Relaxed structures: Co2Ni2Cu3

Films of Co2Ni2Cu3 were cut with (0001) or (10-11) faces. Each has the bulk's composition, and bare surfaces. Indices refer to the conventional cell of the ordered crystal (R-3m). The in-plane lattice was held at the bulk's, and all atoms relaxed.

The (0001) surface of Co2Ni2Cu3 (R-3m), 14.3 Å film, spin-polarized, relaxed in r2SCAN:
7
Lattice="2.482 0 0 -1.241 2.1495 0 0 0 25.2567" pbc="T T F"
Ni 0 1.433 6.442
Co 1.241 0.717 8.42
Cu 0 0 10.532
Cu 0 1.433 12.628
Cu 1.241 0.717 14.724
Co 0 0 16.837
Ni 0 1.433 18.815

The (0001) surface of Co2Ni2Cu3 (R-3m), 14.3 Å film, spin-polarized, relaxed in PBEsol:
7
Lattice="2.4688 0 0 -1.2344 2.138 0 0 0 25.2567" pbc="T T F"
Ni 0 1.425 6.521
Co 1.234 0.713 8.459
Cu 0 0 10.539
Cu 0 1.425 12.628
Cu 1.234 0.713 14.718
Co 0 0 16.798
Ni 0 1.425 18.735

The (10-11) surface of Co2Ni2Cu3 (R-3m), 8.5 Å film, spin-polarized, relaxed in r2SCAN:
28
Lattice="14.522 0.0081 0 -0.2135 2.4729 0 0 0 21.2449" pbc="T T F"
Co 9.967 2.106 6.681
Cu 2.023 0.175 6.83
Ni 8.098 0.699 7.22
Cu 14.335 1.238 7.354
Ni 5.984 1.762 7.776
Cu 12.121 2.292 7.914
Co 4.047 0.349 8.269
Co 10.099 0.872 8.701
Cu 1.802 1.401 8.923
Ni 7.938 1.931 9.302
Cu 14.086 2.462 9.53
Ni 5.961 0.515 9.856
Cu 12.098 1.044 10.155
Co 3.813 1.575 10.399
Co 9.851 2.096 10.846
Cu 1.78 0.154 11.09
Ni 7.917 0.683 11.389
Cu 14.101 1.217 11.715
Ni 5.727 1.74 11.943
Cu 11.863 2.27 12.322
Co 3.779 0.326 12.544
Co 9.831 0.849 12.976
Cu 1.544 1.379 13.331
Ni 7.681 1.909 13.469
Cu 13.852 2.441 13.891
Ni 5.78 0.499 14.025
Cu 11.855 1.023 14.415
Co 3.697 1.565 14.564

The (10-11) surface of Co2Ni2Cu3 (R-3m), 8.5 Å film, spin-polarized, relaxed in PBEsol:
28
Lattice="14.3514 0 0 -0.2123 2.4596 0 0 0 21.2449" pbc="T T F"
Co 9.85 2.089 6.698
Cu 2.014 0.174 6.848
Ni 8.015 0.692 7.218
Cu 14.162 1.223 7.359
Ni 5.89 1.748 7.773
Cu 11.962 2.272 7.927
Co 4.016 0.347 8.328
Co 9.957 0.86 8.677
Cu 1.795 1.394 8.933
Ni 7.839 1.916 9.307
Cu 13.921 2.441 9.533
Ni 5.882 0.508 9.845
Cu 11.937 1.031 10.153
Co 3.775 1.565 10.418
Co 9.727 2.079 10.827
Cu 1.778 0.153 11.092
Ni 7.832 0.676 11.4
Cu 13.932 1.203 11.712
Ni 5.663 1.728 11.938
Cu 11.707 2.25 12.312
Co 3.757 0.324 12.568
Co 9.698 0.837 12.917
Cu 1.54 1.372 13.318
Ni 7.612 1.896 13.472
Cu 13.692 2.421 13.885
Ni 5.7 0.492 14.027
Cu 11.7 1.01 14.397
Co 3.652 1.554 14.547
